Mn3Co4Zn (R-3m)

This crystal was derived from Ti3Co4Zn (R-3m) by replacing Ti by Cr, then replacing Cr by Mn.

How was it computed?
We optimised the atoms and lattice with plane-wave r2SCAN, keeping the symmetry. For comparison we relaxed it with the hybrid HSE06 and PBEsol.

Computing times, on virtual CPUs of a shared AMD EPYC server
Method | k-points | One run
r2SCAN | 11×11×11 | 1.8 min on 2 CPUs
PBEsol | 11×11×11 | 1.9 min on 1 CPU
r2SCAN+rVV10 | 11×11×11 | 61 s on 2 CPUs
HSE06 | 9×9×9 | 70 s on 16 CPUs
PBEsol+DMFT (w2dynamics) | 10×10×10 | not given
One run is the wall time to compute the 8-atom cell from scratch, at fixed geometry with those k-points, plus any analysis of its bands, orbitals and charges, which differs between methods. DMFT's k-points and times are for primitive cells, which can have fewer atoms, and one run covers its bands and all the iterations of its loop.

r2SCAN tends to overstate a metal's moments. The formation energy's elemental references include antiferromagnetic fcc Mn. HSE06 tends to make a metal's bands too wide and its moments too large, so a GGA is often nearer to measurement. Bulk Mn3Co4Zn was computed with parallel spins. At its relaxed geometry under PBEsol, one antiparallel start ends about 40 meV per magnetic atom higher, and no other order was tried. That test may not hold for r2SCAN, which finds much larger moments.

Where are the atoms?
The crystal is trigonal (R-3m). Its primitive cell in extended XYZ format, in Å:
8
Lattice="-2.0246 3.5067 0 2.0246 3.5067 0 -2.0246 -1.1689 -6.6052" pbc="T T T"
Mn 0 0 0
Mn 0 2.338 -1.657
Mn -2.025 3.507 -4.948
Co 0 2.338 -4.157
Co -2.025 3.507 -2.448
Co -2.025 1.169 -5.774
Co 0 4.676 -0.832
Zn -2.025 1.169 -3.303

What does the calculation predict?
Method | Formation energy (eV/atom) | Spin moment per atom (μB) | Volume per atom (Å³) | Bulk modulus (GPa)
r2SCAN | −0.072 | 1.86 | 11.72 | n/a
HSE06 | n/a | 2.38 | n/a | n/a
PBEsol | 0.000 | 1.38 | 10.98 | 228

It has no band gap in r2SCAN, and the states at the Fermi level are mainly Co d and Mn d. It has none in HSE06 either. The machine-learned potential MACE-MPA-0 disagrees on the bulk modulus, giving 164 GPa. Dynamical mean-field theory (PBEsol+DMFT in w2dynamics; U = 7.3 eV and J = 0.88 eV on Co d; U = 6 eV and J = 0.76 eV on Mn d) describes the paramagnet at 600 K. Such results depend on U and J. The paramagnet is a bad metal, in which d electrons of Mn scatter too strongly to form quasiparticles, so it has no mass enhancement. It has unscreened d moments of up to 3.3 μB.

What is known of its stability?
At 0 K, r2SCAN finds no imaginary vibration at the zone centre.